Relaxed structures: NiGaSi2O6

In NiGaSi2O6, a fraction x of the Si atoms was replaced by Sn. Every composition used one cell of 10 atoms with 2 of these sites, and the atoms and the lattice relaxed.

NiGaSi2O6 (R3), spin-polarized, relaxed in r2SCAN (VASP):
{"group": "R3", "cell": {"a": 4.722, "c": 14.484}, "sites": [["Ga", "3a", 0, 0, 0.5121], ["Ni", "3a", 0, 0, 0.7732], ["O", "9b", 0.0055, 0.3732, 0.5695], ["O", "9b", 0.042, 0.7029, 0.0385], ["Si", "3a", 0, 0, 0.3036], ["Si", "3a", 0, 0, 0.9788]]}

NiGaSi2O6 (R3), spin-polarized, relaxed in PBEsol (VASP):
{"group": "R3", "cell": {"a": 4.736, "c": 13.912}, "sites": [["Ga", "3a", 0, 0, 0.5001], ["Ni", "3a", 0, 0, 0.2261], ["O", "9b", 0.0113, 0.6209, 0.2891], ["O", "9b", 0.0303, 0.3398, 0.7651], ["Si", "3a", 0, 0, 0.0196], ["Si", "3a", 0, 0, 0.6998]]}

NiGaSi2O6 (R3), spin-polarized, relaxed in vdW-DF2 (VASP):
{"group": "R3", "cell": {"a": 4.857, "c": 14.88}, "sites": [["Ga", "3a", 0, 0, 0.5139], ["Ni", "3a", 0, 0, 0.7703], ["O", "9b", 0.0049, 0.3726, 0.5702], ["O", "9b", 0.0474, 0.7077, 0.038], ["Si", "3a", 0, 0, 0.3033], ["Si", "3a", 0, 0, 0.9798]]}

NiGaSnSiO6 (R3), spin-polarized, unstable to distortion according to a learned potential, relaxed in PBEsol (VASP):
{"group": "R3", "cell": {"a": 5.101, "c": 13.215}, "sites": [["Ga", "3a", 0, 0, 0.4924], ["Ni", "3a", 0, 0, 0.7796], ["O", "9b", 0.0057, 0.6134, 0.7223], ["O", "9b", 0.0813, 0.3666, 0.5631], ["Si", "3a", 0, 0, 0.991], ["Sn", "3a", 0, 0, 0.2724]]}

NiGaSnSiO6 (R3), spin-polarized, unstable to distortion according to a learned potential, relaxed in vdW-DF2 (VASP) (doubtful):
{"group": "R3", "cell": {"a": 5.268, "c": 14.459}, "sites": [["Ga", "3a", 0, 0, 0.4833], ["Ni", "3a", 0, 0, 0.2213], ["O", "9b", 0.0093, 0.291, 0.1066], ["O", "9b", 0.0508, 0.6945, 0.6223], ["Si", "3a", 0, 0, 0.009], ["Sn", "3a", 0, 0, 0.7079]]}

NiGaSn2O6 (R3), spin-polarized, unstable to distortion according to a learned potential, relaxed in r2SCAN (VASP):
{"group": "R3", "cell": {"a": 5.32, "c": 13.992}, "sites": [["Ga", "3a", 0, 0, 0.5078], ["Ni", "3a", 0, 0, 0.2142], ["O", "9b", 0.0028, 0.7099, 0.6096], ["O", "9b", 0.0184, 0.3712, 0.7781], ["Sn", "3a", 0, 0, 0.0033], ["Sn", "3a", 0, 0, 0.7199]]}

NiGaSn2O6 (R3), spin-polarized, unstable to distortion according to a learned potential, relaxed in PBEsol (VASP):
{"group": "R3", "cell": {"a": 5.311, "c": 13.954}, "sites": [["Ga", "3a", 0, 0, 0.4928], ["Ni", "3a", 0, 0, 0.7858], ["O", "9b", 0.0003, 0.7073, 0.3907], ["O", "9b", 0.0371, 0.3533, 0.5545], ["Sn", "3a", 0, 0, 0.2808], ["Sn", "3a", 0, 0, 0.9967]]}

NiGaSn2O6 (R3), spin-polarized, unstable to distortion according to a learned potential, relaxed in vdW-DF2 (VASP):
{"group": "R3", "cell": {"a": 5.483, "c": 14.464}, "sites": [["Ga", "3a", 0, 0, 0.5055], ["Ni", "3a", 0, 0, 0.2162], ["O", "9b", 0.0005, 0.7082, 0.61], ["O", "9b", 0.0146, 0.3146, 0.1119], ["Sn", "3a", 0, 0, 0.0024], ["Sn", "3a", 0, 0, 0.7185]]}
